Relaxed structures: NaPrTiO4

The amount of S in NaPrTiO4 was varied, by putting it in place of one O atom (5-fold site) in cells of 28 and 14 atoms. In each cell the atoms and the lattice relaxed.

S substituting for O (5-fold site) in NaPrTiO4 (P4/nmm), 12.5% S, spin-polarized, relaxed in PBEsol:
14
Lattice="3.7581 0 0 0 3.7581 0 0 0 13.5985" pbc="T T T"
Na 1.879 0 1.165
O 0 1.879 1.253
Ti 0 1.879 3.01
O 0 0 3.423
O 1.879 1.879 3.423
Pr 1.879 0 5.009
O 0 1.879 5.465
S 1.879 0 7.739
Pr 0 1.879 8.56
O 0 0 10.204
O 1.879 1.879 10.204
Ti 1.879 0 10.7
O 1.879 0 12.435
Na 0 1.879 12.601
